Relaxed structures: Ag5Cu

In Ag5Cu, every Ag atom was replaced by Li, Cd, Au or Hg. Each began in the structure of Ag5Cu, and the atoms and the lattice relaxed within its symmetry.

Ag5Cu (P4/mmm), relaxed in r2SCAN (our DFT code):
{"group": "P4/mmm", "cell": {"a": 2.865, "c": 11.923}, "sites": [["Ag", "1d", 0.5, 0.5, 0.5], ["Ag", "2g", 0, 0, 0.3241], ["Ag", "2h", 0.5, 0.5, 0.148], ["Cu", "1a", 0, 0, 0]]}

Ag5Cu (P4/mmm), relaxed in PBEsol (our DFT code):
{"group": "P4/mmm", "cell": {"a": 2.826, "c": 11.848}, "sites": [["Ag", "1d", 0.5, 0.5, 0.5], ["Ag", "2g", 0, 0, 0.3249], ["Ag", "2h", 0.5, 0.5, 0.1495], ["Cu", "1a", 0, 0, 0]]}

Ag5Cu (P4/mmm), relaxed in optB88-vdW (VASP):
{"group": "P4/mmm", "cell": {"a": 2.884, "c": 12.023}, "sites": [["Ag", "1d", 0.5, 0.5, 0.5], ["Ag", "2g", 0, 0, 0.3247], ["Ag", "2h", 0.5, 0.5, 0.1491], ["Cu", "1a", 0, 0, 0]]}

Ag5Cu (P4/mmm), relaxed in TM (VASP):
{"group": "P4/mmm", "cell": {"a": 2.84, "c": 11.806}, "sites": [["Ag", "1d", 0.5, 0.5, 0.5], ["Ag", "2g", 0, 0, 0.3246], ["Ag", "2h", 0.5, 0.5, 0.1492], ["Cu", "1a", 0, 0, 0]]}

Ag5Cu (P4/mmm), relaxed in HSE06 (our DFT code):
{"group": "P4/mmm", "cell": {"a": 2.86, "c": 12.315}, "sites": [["Ag", "1d", 0.5, 0.5, 0.5], ["Ag", "2g", 0, 0, 0.3254], ["Ag", "2h", 0.5, 0.5, 0.1504], ["Cu", "1a", 0, 0, 0]]}

Li5Cu (P4/mmm), relaxed in r2SCAN (our DFT code):
{"group": "P4/mmm", "cell": {"a": 2.878, "c": 12.68}, "sites": [["Cu", "1a", 0, 0, 0], ["Li", "1d", 0.5, 0.5, 0.5], ["Li", "2g", 0, 0, 0.3124], ["Li", "2h", 0.5, 0.5, 0.1267]]}

Li5Cu (P4/mmm), relaxed in PBEsol (our DFT code):
{"group": "P4/mmm", "cell": {"a": 2.844, "c": 12.574}, "sites": [["Cu", "1a", 0, 0, 0], ["Li", "1d", 0.5, 0.5, 0.5], ["Li", "2g", 0, 0, 0.3131], ["Li", "2h", 0.5, 0.5, 0.1283]]}

Li5Cu (P4/mmm), relaxed in optB88-vdW (VASP) (doubtful: it relaxed to a cell whose proportions differ from the given one's by over 8%):
{"group": "P4/mmm", "cell": {"a": 3.006, "c": 11.644}, "sites": [["Cu", "1a", 0, 0, 0], ["Li", "1d", 0.5, 0.5, 0.5], ["Li", "2g", 0, 0, 0.3104], ["Li", "2h", 0.5, 0.5, 0.1261]]}

Li5Cu (P4/mmm), relaxed in HSE06 (our DFT code):
{"group": "P4/mmm", "cell": {"a": 2.856, "c": 13.004}, "sites": [["Cu", "1a", 0, 0, 0], ["Li", "1d", 0.5, 0.5, 0.5], ["Li", "2g", 0, 0, 0.3159], ["Li", "2h", 0.5, 0.5, 0.1323]]}

Cd5Cu (P4/mmm), relaxed in optB88-vdW (VASP):
{"group": "P4/mmm", "cell": {"a": 3.131, "c": 12.596}, "sites": [["Cd", "1d", 0.5, 0.5, 0.5], ["Cd", "2g", 0, 0, 0.3175], ["Cd", "2h", 0.5, 0.5, 0.1352], ["Cu", "1a", 0, 0, 0]]}

Cd5Cu (P4/mmm), relaxed in TM (VASP):
{"group": "P4/mmm", "cell": {"a": 3.06, "c": 12.133}, "sites": [["Cd", "1d", 0.5, 0.5, 0.5], ["Cd", "2g", 0, 0, 0.319], ["Cd", "2h", 0.5, 0.5, 0.1377], ["Cu", "1a", 0, 0, 0]]}

Cd5Cu (P4/mmm), relaxed in HSE06 (our DFT code) (doubtful: it relaxed to a cell whose proportions differ from the given one's by over 8%):
{"group": "P4/mmm", "cell": {"a": 3.222, "c": 11.61}, "sites": [["Cd", "1d", 0.5, 0.5, 0.5], ["Cd", "2g", 0, 0, 0.3174], ["Cd", "2h", 0.5, 0.5, 0.1355], ["Cu", "1a", 0, 0, 0]]}

Au5Cu (P4/mmm), relaxed in optB88-vdW (VASP):
{"group": "P4/mmm", "cell": {"a": 2.909, "c": 12.053}, "sites": [["Au", "1d", 0.5, 0.5, 0.5], ["Au", "2g", 0, 0, 0.3241], ["Au", "2h", 0.5, 0.5, 0.1461], ["Cu", "1a", 0, 0, 0]]}

Au5Cu (P4/mmm), relaxed in TM (VASP):
{"group": "P4/mmm", "cell": {"a": 2.863, "c": 11.804}, "sites": [["Au", "1d", 0.5, 0.5, 0.5], ["Au", "2g", 0, 0, 0.3239], ["Au", "2h", 0.5, 0.5, 0.1465], ["Cu", "1a", 0, 0, 0]]}

Hg5Cu (P4/mmm), unstable to distortion according to a learned potential, relaxed in optB88-vdW (VASP):
{"group": "P4/mmm", "cell": {"a": 3.215, "c": 13.653}, "sites": [["Cu", "1a", 0, 0, 0], ["Hg", "1d", 0.5, 0.5, 0.5], ["Hg", "2g", 0, 0, 0.3106], ["Hg", "2h", 0.5, 0.5, 0.1238]]}

Hg5Cu (P4/mmm), unstable to distortion according to a learned potential, relaxed in TM (VASP):
{"group": "P4/mmm", "cell": {"a": 3.085, "c": 13.015}, "sites": [["Cu", "1a", 0, 0, 0], ["Hg", "1d", 0.5, 0.5, 0.5], ["Hg", "2g", 0, 0, 0.3141], ["Hg", "2h", 0.5, 0.5, 0.13]]}

Li5Cu (P4/mmm), held on the lattice of Ag5Cu, relaxed in r2SCAN (our DFT code):
{"group": "P4/mmm", "cell": {"a": 2.865, "c": 11.921}, "sites": [["Cu", "1a", 0, 0, 0], ["Li", "1d", 0.5, 0.5, 0.5], ["Li", "2g", 0, 0, 0.3133], ["Li", "2h", 0.5, 0.5, 0.1304]]}

Li5Cu (P4/mmm), held on the lattice of Ag5Cu, relaxed in PBEsol (our DFT code):
{"group": "P4/mmm", "cell": {"a": 2.826, "c": 11.848}, "sites": [["Cu", "1a", 0, 0, 0], ["Li", "1d", 0.5, 0.5, 0.5], ["Li", "2g", 0, 0, 0.3144], ["Li", "2h", 0.5, 0.5, 0.1324]]}

Li5Cu (P4/mmm), held on the lattice of Ag5Cu, relaxed in optB88-vdW (VASP):
{"group": "P4/mmm", "cell": {"a": 2.883, "c": 12.03}, "sites": [["Cu", "1a", 0, 0, 0], ["Li", "1d", 0.5, 0.5, 0.5], ["Li", "2g", 0, 0, 0.3149], ["Li", "2h", 0.5, 0.5, 0.1312]]}

Li5Cu (P4/mmm), held on the lattice of Ag5Cu, relaxed in HSE06 (our DFT code):
{"group": "P4/mmm", "cell": {"a": 2.861, "c": 12.313}, "sites": [["Cu", "1a", 0, 0, 0], ["Li", "1d", 0.5, 0.5, 0.5], ["Li", "2g", 0, 0, 0.3151], ["Li", "2h", 0.5, 0.5, 0.1326]]}
